Relaxed structures: CdGeN2

The amount of C in CdGeN2 was varied, by putting it in place of one N atom (next to 1 Ge) in cells of 36, 16 and 8 atoms. In each cell the atoms and the lattice relaxed.

C substituting for N (next to 1 Ge) in CdGeN2 (P3m1), 5.56% C, relaxed in PBEsol (Quantum ESPRESSO):
{"group": "R3m", "cell": {"a": 9.816, "c": 17.401}, "sites": [["C", "3a", 0, 0, 0.7217], ["Cd", "9b", 0.2214, 0.1107, 0.6627], ["Cd", "9b", 0.2221, 0.111, 0.3301], ["Cd", "9b", 0.2221, 0.4443, 0.6644], ["Ge", "3a", 0, 0, 0.159], ["Ge", "3a", 0, 0, 0.4919], ["Ge", "3a", 0, 0, 0.8271], ["Ge", "18c", 0.0005, 0.3334, 0.4924], ["N", "3a", 0, 0, 0.058], ["N", "3a", 0, 0, 0.3908], ["N", "9b", 0.2213, 0.4426, 0.5345], ["N", "9b", 0.2215, 0.4431, 0.1991], ["N", "9b", 0.2221, 0.4441, 0.8666], ["N", "18c", 0.0002, 0.3345, 0.0575]]}

C substituting for N (next to 1 Ge) in CdGeN2 (P3m1), 12.5% C, relaxed in PBEsol (Quantum ESPRESSO):
{"group": "P3m1", "cell": {"a": 6.534, "c": 5.829}, "sites": [["C", "1a", 0, 0, 0.1643], ["Cd", "1b", "1/3", "2/3", 0.9914], ["Cd", "3d", 0.3335, 0.1668, 0.9891], ["Ge", "1a", 0, 0, 0.4802], ["Ge", "3d", 0.5004, 0.0008, 0.4777], ["N", "1b", "1/3", "2/3", 0.6002], ["N", "3d", 0.3371, 0.1685, 0.601], ["N", "3d", 0.5005, 0.001, 0.1736]]}

C substituting for N (next to 1 Ge) in CdGeN2 (P3m1), 25% C, relaxed in PBEsol (Quantum ESPRESSO):
8
Lattice="3.25 0 0 -1.625 2.8146 0 0 0 11.7865" pbc="T T T"
Cd 1.625 0.938 0.039
N 1.625 0.938 2.302
Ge 0 0 3.027
C 0 0 4.904
Cd 1.625 0.938 6.008
N 1.625 0.938 8.278
Ge 0 0 9.002
N 0 0 10.758
